Relaxed structures from a DFT study of interstitial Mg in CdS (F-43m)

They can include metastable forms and reference structures, such as a clean host or a free molecule. Learned potentials proposed many of the starting structures, and made any amorphous part.

A periodic cell (Cd27MgS27, charge +2), relaxed in r2SCAN:
55
Lattice="-8.8163 0 8.8163 0 8.8163 8.8163 -8.8163 8.8163 0" pbc="T T T"
Cd -0.034 0.038 0.036
Cd -2.899 2.903 0.01
Cd -5.873 5.873 0.208
Cd -2.877 0.037 2.877
Cd -5.85 2.935 2.942
Cd -0.015 2.898 2.895
Cd -2.939 5.845 2.942
Cd -8.79 5.872 2.942
Cd -5.874 8.79 2.944
S -4.399 4.388 4.405
S -7.332 7.323 4.402
S -10.267 10.267 4.408
Cd -5.869 0.208 5.873
Cd -8.792 2.941 5.876
Cd -2.939 2.935 5.856
Cd -11.527 5.881 5.859
Cd -5.868 5.865 5.871
Cd -0.206 5.872 5.873
Cd -8.791 8.794 5.859
Cd -2.94 8.789 5.877
Cd -5.864 11.532 5.861
S -7.332 4.386 7.338
S -4.396 7.322 7.337
S -10.245 7.36 7.373
S -7.361 10.244 7.366
S -13.179 10.289 7.373
S -10.298 13.172 7.365
Cd -5.873 2.941 8.797
Cd -8.791 5.854 8.794
Cd -2.939 5.873 8.793
Cd -11.73 8.818 8.826
Cd -5.856 8.794 8.791
Cd -8.814 11.734 8.817
S -7.368 7.361 10.249
S -10.272 4.394 10.274
S -13.178 7.352 10.307
S -16.136 10.264 10.281
S -10.272 10.271 10.276
S -4.403 10.267 10.269
S -13.183 13.177 10.255
S -7.359 13.171 10.304
S -10.27 16.129 10.276
Cd -5.858 5.88 11.53
Cd -8.822 8.819 11.731
Cd -11.73 11.733 11.732
S -10.301 7.354 13.181
S -13.179 10.239 13.185
S -7.366 10.29 13.183
S -10.25 13.176 13.188
S -16.087 13.269 13.276
S -13.272 16.089 13.276
Mg -14.682 14.685 14.684
S -10.276 10.266 16.141
S -13.273 13.269 16.09
S -16.092 16.083 16.097

A periodic cell (Cd64MgS64, charge +2), relaxed in r2SCAN:
129
Lattice="-11.755 0 11.755 0 11.755 11.755 -11.755 11.755 0" pbc="T T T"
Cd -0.042 0.043 0.042
Cd -2.94 2.94 0.004
Cd -5.843 5.844 0.035
Cd -8.819 8.82 0.234
Cd -2.939 0.003 2.939
Cd -5.873 2.94 2.937
Cd -0.004 2.939 2.941
Cd -2.939 5.872 2.938
Cd -8.808 5.863 2.973
Cd -11.768 8.823 2.973
Cd -5.864 8.807 2.974
Cd -8.823 11.768 2.974
S -4.41 4.408 4.411
S -7.348 7.346 4.415
S -10.283 10.28 4.415
S -13.221 13.219 4.412
Cd -5.836 0.044 5.836
Cd -0.036 5.843 5.841
Cd -2.937 2.939 5.874
Cd -8.81 2.973 5.864
Cd -11.748 5.885 5.885
Cd -5.882 5.879 5.883
Cd -14.66 8.824 5.864
Cd -8.816 8.815 5.889
Cd -2.974 8.808 5.864
Cd -5.885 11.748 5.885
Cd -11.751 11.751 5.882
Cd -8.824 14.66 5.864
S -10.284 7.345 7.349
S -4.414 7.346 7.35
S -7.347 10.282 7.348
S -10.283 13.216 7.35
S -7.35 4.41 7.351
S -13.219 10.281 7.351
S -16.169 13.217 7.36
S -13.216 16.169 7.358
Cd -8.818 0.238 8.819
Cd -11.77 2.974 8.823
Cd -5.864 2.973 8.811
Cd -14.661 5.865 8.824
Cd -8.816 5.888 8.817
Cd -2.973 5.863 8.809
Cd -17.399 8.823 8.813
Cd -11.744 8.816 8.816
Cd -5.889 8.815 8.817
Cd -0.235 8.82 8.819
Cd -8.816 11.744 8.816
Cd -14.659 11.77 8.81
Cd -2.974 11.769 8.823
Cd -11.768 14.661 8.808
Cd -5.864 14.66 8.824
Cd -8.816 17.403 8.814
S -10.283 4.41 10.284
S -13.218 7.347 10.284
S -7.348 7.345 10.285
S -16.123 10.318 10.321
S -10.284 10.283 10.285
S -4.413 10.28 10.283
S -13.224 13.225 10.298
S -7.348 13.216 10.284
S -19.068 13.262 10.321
S -10.316 16.124 10.317
S -16.162 16.161 10.298
S -13.263 19.067 10.318
Cd -5.885 5.885 11.749
Cd -8.816 8.816 11.744
Cd -11.747 11.749 11.747
Cd -8.823 2.974 11.771
Cd -11.751 5.881 11.751
Cd -14.659 8.809 11.769
Cd -2.973 8.823 11.769
Cd -17.616 11.772 11.774
Cd -5.881 11.751 11.751
Cd -14.693 14.695 11.762
Cd -8.808 14.661 11.768
Cd -11.77 17.617 11.771
S -13.221 4.407 13.222
S -10.283 7.347 13.219
S -16.17 7.356 13.218
S -13.225 10.297 13.225
S -7.349 10.281 13.219
S -22.028 13.216 13.22
S -16.156 13.23 13.232
S -10.297 13.225 13.224
S -4.41 13.219 13.222
S -19.09 16.161 13.227
S -13.23 16.157 13.231
S -7.357 16.169 13.216
S -16.162 19.089 13.226
S -13.217 22.026 13.218
S -19.068 10.316 13.265
S -10.317 19.067 13.264
Cd -8.824 5.865 14.661
Cd -11.769 8.809 14.659
Cd -5.864 8.824 14.66
Cd -14.694 11.762 14.694
Cd -8.809 11.77 14.658
Cd -17.627 14.695 14.695
Cd -11.761 14.695 14.693
Cd -14.694 17.628 14.694
S -10.32 10.318 16.123
S -19.07 19.069 16.125
S -13.217 7.356 16.17
S -16.162 10.296 16.163
S -19.09 13.223 16.163
S -13.231 13.23 16.157
S -7.359 13.217 16.169
S -22.029 16.169 16.172
S -16.157 16.157 16.158
S -10.297 16.161 16.163
S -13.225 19.089 16.163
S -16.17 22.027 16.171
Cd -8.814 8.822 17.399
Cd -11.773 11.773 17.615
Cd -14.695 14.695 17.627
Cd -17.617 17.618 17.617
S -13.264 10.317 19.068
S -16.163 13.224 19.09
S -10.32 13.262 19.069
S -19.069 16.123 19.07
S -13.226 16.161 19.091
S -16.125 19.068 19.071
S -21.98 19.164 19.163
S -19.162 21.982 19.163
Mg -20.572 20.575 20.571
S -13.219 13.216 22.029
S -16.171 16.169 22.03
S -19.163 19.164 21.979
S -21.981 21.98 21.982

A periodic cell (Cd27MgS27, charge +2), relaxed in HSE06:
55
Lattice="-8.8163 0 8.8163 0 8.8163 8.8163 -8.8163 8.8163 0" pbc="T T T"
Cd -0.034 0.038 0.036
Cd -2.899 2.903 0.01
Cd -5.873 5.873 0.208
Cd -2.877 0.037 2.877
Cd -5.85 2.935 2.942
Cd -0.015 2.898 2.895
Cd -2.939 5.845 2.942
Cd -8.79 5.872 2.942
Cd -5.874 8.79 2.944
S -4.399 4.388 4.405
S -7.332 7.323 4.402
S -10.267 10.267 4.408
Cd -5.869 0.208 5.873
Cd -8.792 2.941 5.876
Cd -2.939 2.935 5.856
Cd -11.527 5.881 5.859
Cd -5.868 5.865 5.871
Cd -0.206 5.872 5.873
Cd -8.791 8.794 5.859
Cd -2.94 8.789 5.877
Cd -5.864 11.532 5.861
S -7.332 4.386 7.338
S -4.396 7.322 7.337
S -10.245 7.36 7.373
S -7.361 10.244 7.366
S -13.179 10.289 7.373
S -10.298 13.172 7.365
Cd -5.873 2.941 8.797
Cd -8.791 5.854 8.794
Cd -2.939 5.873 8.793
Cd -11.73 8.818 8.826
Cd -5.856 8.794 8.791
Cd -8.814 11.734 8.817
S -7.368 7.361 10.249
S -10.272 4.394 10.274
S -13.178 7.352 10.307
S -16.136 10.264 10.281
S -10.272 10.271 10.276
S -4.403 10.267 10.269
S -13.183 13.177 10.255
S -7.359 13.171 10.304
S -10.27 16.129 10.276
Cd -5.858 5.88 11.53
Cd -8.822 8.819 11.731
Cd -11.73 11.733 11.732
S -10.301 7.354 13.181
S -13.179 10.239 13.185
S -7.366 10.29 13.183
S -10.25 13.176 13.188
S -16.087 13.269 13.276
S -13.272 16.089 13.276
Mg -14.682 14.685 14.684
S -10.276 10.266 16.141
S -13.273 13.269 16.09
S -16.092 16.083 16.097

A periodic cell (Cd27MgS27, charge +1, net moment 1 μB), relaxed in HSE06:
55
Lattice="-8.8163 0 8.8163 0 8.8163 8.8163 -8.8163 8.8163 0" pbc="T T T"
Cd -0.023 0.027 0.025
Cd -2.901 2.905 0.012
Cd -5.871 5.871 0.2
Cd -2.89 0.025 2.892
Cd -5.85 2.933 2.939
Cd -0.014 2.902 2.9
Cd -2.937 5.846 2.941
Cd -8.796 5.878 2.935
Cd -5.879 8.794 2.936
S -4.398 4.389 4.404
S -7.332 7.325 4.401
S -10.27 10.271 4.404
Cd -5.867 0.195 5.871
Cd -8.794 2.936 5.879
Cd -2.936 2.933 5.856
Cd -11.533 5.874 5.86
Cd -5.866 5.867 5.869
Cd -0.197 5.87 5.874
Cd -8.796 8.797 5.852
Cd -2.935 8.794 5.881
Cd -5.866 11.531 5.864
S -7.331 4.39 7.336
S -4.396 7.325 7.336
S -10.244 7.357 7.367
S -7.361 10.239 7.365
S -13.183 10.291 7.368
S -10.3 13.177 7.364
Cd -5.876 2.937 8.798
Cd -8.793 5.852 8.796
Cd -2.934 5.878 8.799
Cd -11.732 8.816 8.82
Cd -5.85 8.796 8.797
Cd -8.813 11.737 8.816
S -7.362 7.357 10.248
S -10.273 4.396 10.275
S -13.181 7.353 10.306
S -16.142 10.27 10.279
S -10.272 10.27 10.277
S -4.399 10.271 10.272
S -13.185 13.179 10.251
S -7.358 13.176 10.306
S -10.272 16.139 10.275
Cd -5.859 5.873 11.537
Cd -8.816 8.816 11.733
Cd -11.734 11.736 11.735
S -10.301 7.354 13.185
S -13.183 10.238 13.187
S -7.362 10.291 13.187
S -10.246 13.178 13.189
S -16.086 13.267 13.279
S -13.269 16.086 13.274
Mg -14.682 14.685 14.684
S -10.276 10.27 16.146
S -13.275 13.268 16.088
S -16.093 16.082 16.099

A periodic cell (Cd27MgS27, charge +2), relaxed in DD-RSH-CAM:
55
Lattice="-8.8163 0 8.8163 0 8.8163 8.8163 -8.8163 8.8163 0" pbc="T T T"
Cd -0.034 0.038 0.036
Cd -2.899 2.903 0.01
Cd -5.873 5.873 0.208
Cd -2.877 0.037 2.877
Cd -5.85 2.935 2.942
Cd -0.015 2.898 2.895
Cd -2.939 5.845 2.942
Cd -8.79 5.872 2.942
Cd -5.874 8.79 2.944
S -4.399 4.388 4.405
S -7.332 7.323 4.402
S -10.267 10.267 4.408
Cd -5.869 0.208 5.873
Cd -8.792 2.941 5.876
Cd -2.939 2.935 5.856
Cd -11.527 5.881 5.859
Cd -5.868 5.865 5.871
Cd -0.206 5.872 5.873
Cd -8.791 8.794 5.859
Cd -2.94 8.789 5.877
Cd -5.864 11.532 5.861
S -7.332 4.386 7.338
S -4.396 7.322 7.337
S -10.245 7.36 7.373
S -7.361 10.244 7.366
S -13.179 10.289 7.373
S -10.298 13.172 7.365
Cd -5.873 2.941 8.797
Cd -8.791 5.854 8.794
Cd -2.939 5.873 8.793
Cd -11.73 8.818 8.826
Cd -5.856 8.794 8.791
Cd -8.814 11.734 8.817
S -7.368 7.361 10.249
S -10.272 4.394 10.274
S -13.178 7.352 10.307
S -16.136 10.264 10.281
S -10.272 10.271 10.276
S -4.403 10.267 10.269
S -13.183 13.177 10.255
S -7.359 13.171 10.304
S -10.27 16.129 10.276
Cd -5.858 5.88 11.53
Cd -8.822 8.819 11.731
Cd -11.73 11.733 11.732
S -10.301 7.354 13.181
S -13.179 10.239 13.185
S -7.366 10.29 13.183
S -10.25 13.176 13.188
S -16.087 13.269 13.276
S -13.272 16.089 13.276
Mg -14.682 14.685 14.684
S -10.276 10.266 16.141
S -13.273 13.269 16.09
S -16.092 16.083 16.097

A periodic cell (Cd27MgS27, charge +1, net moment 1 μB), relaxed in DD-RSH-CAM:
55
Lattice="-8.8163 0 8.8163 0 8.8163 8.8163 -8.8163 8.8163 0" pbc="T T T"
Cd -0.016 0.019 0.018
Cd -2.908 2.911 0.005
Cd -5.871 5.87 0.203
Cd -2.898 0.017 2.899
Cd -5.849 2.931 2.939
Cd -0.006 2.909 2.907
Cd -2.936 5.846 2.94
Cd -8.797 5.878 2.935
Cd -5.879 8.795 2.936
S -4.397 4.389 4.404
S -7.332 7.326 4.401
S -10.27 10.271 4.4
Cd -5.867 0.198 5.872
Cd -8.795 2.935 5.879
Cd -2.935 2.931 5.855
Cd -11.53 5.874 5.86
Cd -5.866 5.866 5.868
Cd -0.2 5.869 5.874
Cd -8.797 8.798 5.852
Cd -2.934 8.794 5.881
Cd -5.866 11.528 5.864
S -7.331 4.39 7.336
S -4.396 7.326 7.337
S -10.243 7.358 7.368
S -7.362 10.239 7.366
S -13.182 10.293 7.369
S -10.302 13.176 7.366
Cd -5.877 2.935 8.799
Cd -8.794 5.851 8.796
Cd -2.933 5.878 8.8
Cd -11.731 8.816 8.82
Cd -5.85 8.797 8.798
Cd -8.813 11.736 8.817
S -7.363 7.358 10.246
S -13.184 13.179 10.249
S -10.273 4.393 10.275
S -13.18 7.354 10.307
S -16.146 10.27 10.279
S -10.272 10.27 10.277
S -4.395 10.271 10.271
S -7.359 13.175 10.307
S -10.272 16.143 10.275
Cd -5.859 5.873 11.534
Cd -8.816 8.816 11.733
Cd -11.733 11.735 11.735
S -10.302 7.355 13.184
S -13.182 10.237 13.186
S -7.363 10.293 13.186
S -10.244 13.177 13.188
S -16.079 13.275 13.286
S -13.276 16.079 13.282
Mg -14.682 14.685 14.684
S -13.283 13.276 16.081
S -16.085 16.075 16.091
S -10.276 10.271 16.15
